Relaxed structures: Mg3ScS4

In Mg3ScS4, every Mg atom was replaced by Cu or Zn. Each began in the structure of Mg3ScS4, and the atoms and the lattice relaxed within its symmetry.

Mg3ScS4 (Cmmm), relaxed in r2SCAN (our DFT code):
{"group": "Cmmm", "cell": {"a": 7.435, "b": 10.464, "c": 3.645}, "sites": [["Mg", "2a", 0, 0, 0], ["Mg", "4f", 0.25, 0.25, 0.5], ["S", "4h", 0.2449, 0, 0.5], ["S", "4i", 0, 0.2486, 0], ["Sc", "2b", 0, 0.5, 0]]}

Mg3ScS4 (Cmmm), relaxed in PBEsol (our DFT code):
{"group": "Cmmm", "cell": {"a": 7.392, "b": 10.397, "c": 3.619}, "sites": [["Mg", "2a", 0, 0, 0], ["Mg", "4f", 0.25, 0.25, 0.5], ["S", "4h", 0.2465, 0, 0.5], ["S", "4i", 0, 0.2491, 0], ["Sc", "2b", 0, 0.5, 0]]}

Mg3ScS4 (Cmmm), relaxed in rev-vdW-DF2 (VASP):
{"group": "Cmmm", "cell": {"a": 7.429, "b": 10.446, "c": 3.636}, "sites": [["Mg", "2a", 0, 0, 0], ["Mg", "4f", 0.25, 0.25, 0.5], ["S", "4h", 0.2451, 0, 0.5], ["S", "4i", 0, 0.2486, 0], ["Sc", "2b", 0, 0.5, 0]]}

Mg3ScS4 (Cmmm), relaxed in N12 (VASP):
{"group": "Cmmm", "cell": {"a": 7.334, "b": 10.298, "c": 3.586}, "sites": [["Mg", "2a", 0, 0, 0], ["Mg", "4f", 0.25, 0.25, 0.5], ["S", "4h", 0.2445, 0, 0.5], ["S", "4i", 0, 0.2484, 0], ["Sc", "2b", 0, 0.5, 0]]}

Mg3ScS4 (Cmmm), relaxed in r2SCAN+rVV10 (our DFT code):
{"group": "Cmmm", "cell": {"a": 7.414, "b": 10.43, "c": 3.634}, "sites": [["Mg", "2a", 0, 0, 0], ["Mg", "4f", 0.25, 0.25, 0.5], ["S", "4h", 0.2449, 0, 0.5], ["S", "4i", 0, 0.2485, 0], ["Sc", "2b", 0, 0.5, 0]]}

Mg3ScS4 (Cmmm), relaxed in HSE06 (our DFT code):
{"group": "Cmmm", "cell": {"a": 7.443, "b": 10.442, "c": 3.626}, "sites": [["Mg", "2a", 0, 0, 0], ["Mg", "4f", 0.25, 0.25, 0.5], ["S", "4h", 0.2446, 0, 0.5], ["S", "4i", 0, 0.2491, 0], ["Sc", "2b", 0, 0.5, 0]]}

Mg3ScS4 (Cmmm), relaxed in vdW-DF-C09 (SIESTA):
{"group": "Cmmm", "cell": {"a": 7.438, "b": 10.447, "c": 3.635}, "sites": [["Mg", "2a", 0, 0, 0], ["Mg", "4f", 0.25, 0.25, 0.5], ["S", "4h", 0.2472, 0, 0.5], ["S", "4i", 0, 0.2495, 0], ["Sc", "2b", 0, 0.5, 0]]}

Cu3ScS4 (Cmmm), unstable to distortion according to a learned potential, relaxed in PBEsol (our DFT code):
{"group": "Cmmm", "cell": {"a": 6.97, "b": 9.802, "c": 3.552}, "sites": [["Cu", "2a", 0, 0, 0], ["Cu", "4f", 0.25, 0.25, 0.5], ["S", "4h", 0.2417, 0, 0.5], ["S", "4i", 0, 0.2406, 0], ["Sc", "2b", 0, 0.5, 0]]}

Cu3ScS4 (Cmmm), unstable to distortion according to a learned potential, relaxed in N12 (VASP):
{"group": "Cmmm", "cell": {"a": 6.999, "b": 9.743, "c": 3.553}, "sites": [["Cu", "2a", 0, 0, 0], ["Cu", "4f", 0.25, 0.25, 0.5], ["S", "4h", 0.2465, 0, 0.5], ["S", "4i", 0, 0.2414, 0], ["Sc", "2b", 0, 0.5, 0]]}

Cu3ScS4 (Cmmm), unstable to distortion according to a learned potential, relaxed in HSE06 (our DFT code):
{"group": "Cmmm", "cell": {"a": 7.14, "b": 9.891, "c": 3.609}, "sites": [["Cu", "2a", 0, 0, 0], ["Cu", "4f", 0.25, 0.25, 0.5], ["S", "4h", 0.2489, 0, 0.5], ["S", "4i", 0, 0.2422, 0], ["Sc", "2b", 0, 0.5, 0]]}

Cu3ScS4 (Cmmm), unstable to distortion according to a learned potential, relaxed in vdW-DF-C09 (SIESTA):
{"group": "Cmmm", "cell": {"a": 6.962, "b": 9.879, "c": 3.578}, "sites": [["Cu", "2a", 0, 0, 0], ["Cu", "4f", 0.25, 0.25, 0.5], ["S", "4h", 0.2425, 0, 0.5], ["S", "4i", 0, 0.2422, 0], ["Sc", "2b", 0, 0.5, 0]]}

Zn3ScS4 (Cmmm), relaxed in r2SCAN (our DFT code):
{"group": "Cmmm", "cell": {"a": 7.349, "b": 10.312, "c": 3.597}, "sites": [["S", "4h", 0.2456, 0, 0.5], ["S", "4i", 0, 0.2463, 0], ["Sc", "2b", 0, 0.5, 0], ["Zn", "2a", 0, 0, 0], ["Zn", "4f", 0.25, 0.25, 0.5]]}

Zn3ScS4 (Cmmm), relaxed in PBEsol (our DFT code):
{"group": "Cmmm", "cell": {"a": 7.285, "b": 10.209, "c": 3.561}, "sites": [["S", "4h", 0.2454, 0, 0.5], ["S", "4i", 0, 0.2456, 0], ["Sc", "2b", 0, 0.5, 0], ["Zn", "2a", 0, 0, 0], ["Zn", "4f", 0.25, 0.25, 0.5]]}

Zn3ScS4 (Cmmm), relaxed in rev-vdW-DF2 (VASP):
{"group": "Cmmm", "cell": {"a": 7.373, "b": 10.317, "c": 3.605}, "sites": [["S", "4h", 0.2475, 0, 0.5], ["S", "4i", 0, 0.2466, 0], ["Sc", "2b", 0, 0.5, 0], ["Zn", "2a", 0, 0, 0], ["Zn", "4f", 0.25, 0.25, 0.5]]}

Zn3ScS4 (Cmmm), relaxed in N12 (VASP):
{"group": "Cmmm", "cell": {"a": 7.27, "b": 10.2, "c": 3.534}, "sites": [["S", "4h", 0.245, 0, 0.5], ["S", "4i", 0, 0.247, 0], ["Sc", "2b", 0, 0.5, 0], ["Zn", "2a", 0, 0, 0], ["Zn", "4f", 0.25, 0.25, 0.5]]}

Zn3ScS4 (Cmmm), relaxed in r2SCAN+rVV10 (our DFT code):
{"group": "Cmmm", "cell": {"a": 7.323, "b": 10.275, "c": 3.582}, "sites": [["S", "4h", 0.2452, 0, 0.5], ["S", "4i", 0, 0.2461, 0], ["Sc", "2b", 0, 0.5, 0], ["Zn", "2a", 0, 0, 0], ["Zn", "4f", 0.25, 0.25, 0.5]]}

Zn3ScS4 (Cmmm), relaxed in HSE06 (our DFT code):
{"group": "Cmmm", "cell": {"a": 7.394, "b": 10.324, "c": 3.59}, "sites": [["S", "4h", 0.247, 0, 0.5], ["S", "4i", 0, 0.2468, 0], ["Sc", "2b", 0, 0.5, 0], ["Zn", "2a", 0, 0, 0], ["Zn", "4f", 0.25, 0.25, 0.5]]}

Zn3ScS4 (Cmmm), relaxed in vdW-DF-C09 (SIESTA):
{"group": "Cmmm", "cell": {"a": 7.28, "b": 10.212, "c": 3.566}, "sites": [["S", "4h", 0.2451, 0, 0.5], ["S", "4i", 0, 0.2459, 0], ["Sc", "2b", 0, 0.5, 0], ["Zn", "2a", 0, 0, 0], ["Zn", "4f", 0.25, 0.25, 0.5]]}

Zn3ScS4 (Cmmm), held on the lattice of Mg3ScS4, relaxed in r2SCAN (our DFT code):
{"group": "Cmmm", "cell": {"a": 7.436, "b": 10.464, "c": 3.645}, "sites": [["S", "4h", 0.2468, 0, 0.5], ["S", "4i", 0, 0.2472, 0], ["Sc", "2b", 0, 0.5, 0], ["Zn", "2a", 0, 0, 0], ["Zn", "4f", 0.25, 0.25, 0.5]]}

Zn3ScS4 (Cmmm), held on the lattice of Mg3ScS4, relaxed in PBEsol (our DFT code):
{"group": "Cmmm", "cell": {"a": 7.392, "b": 10.397, "c": 3.619}, "sites": [["S", "4h", 0.2469, 0, 0.5], ["S", "4i", 0, 0.2465, 0], ["Sc", "2b", 0, 0.5, 0], ["Zn", "2a", 0, 0, 0], ["Zn", "4f", 0.25, 0.25, 0.5]]}

Zn3ScS4 (Cmmm), held on the lattice of Mg3ScS4, relaxed in N12 (VASP):
{"group": "Cmmm", "cell": {"a": 7.333, "b": 10.298, "c": 3.586}, "sites": [["S", "4h", 0.2464, 0, 0.5], ["S", "4i", 0, 0.2473, 0], ["Sc", "2b", 0, 0.5, 0], ["Zn", "2a", 0, 0, 0], ["Zn", "4f", 0.25, 0.25, 0.5]]}

Zn3ScS4 (Cmmm), held on the lattice of Mg3ScS4, relaxed in HSE06 (our DFT code):
{"group": "Cmmm", "cell": {"a": 7.443, "b": 10.442, "c": 3.626}, "sites": [["S", "4h", 0.2479, 0, 0.5], ["S", "4i", 0, 0.2476, 0], ["Sc", "2b", 0, 0.5, 0], ["Zn", "2a", 0, 0, 0], ["Zn", "4f", 0.25, 0.25, 0.5]]}

Zn3ScS4 (Cmmm), held on the lattice of Mg3ScS4, relaxed in vdW-DF-C09 (SIESTA):
{"group": "Cmmm", "cell": {"a": 7.438, "b": 10.447, "c": 3.635}, "sites": [["S", "4h", 0.2469, 0, 0.5], ["S", "4i", 0, 0.2466, 0], ["Sc", "2b", 0, 0.5, 0], ["Zn", "2a", 0, 0, 0], ["Zn", "4f", 0.25, 0.25, 0.5]]}
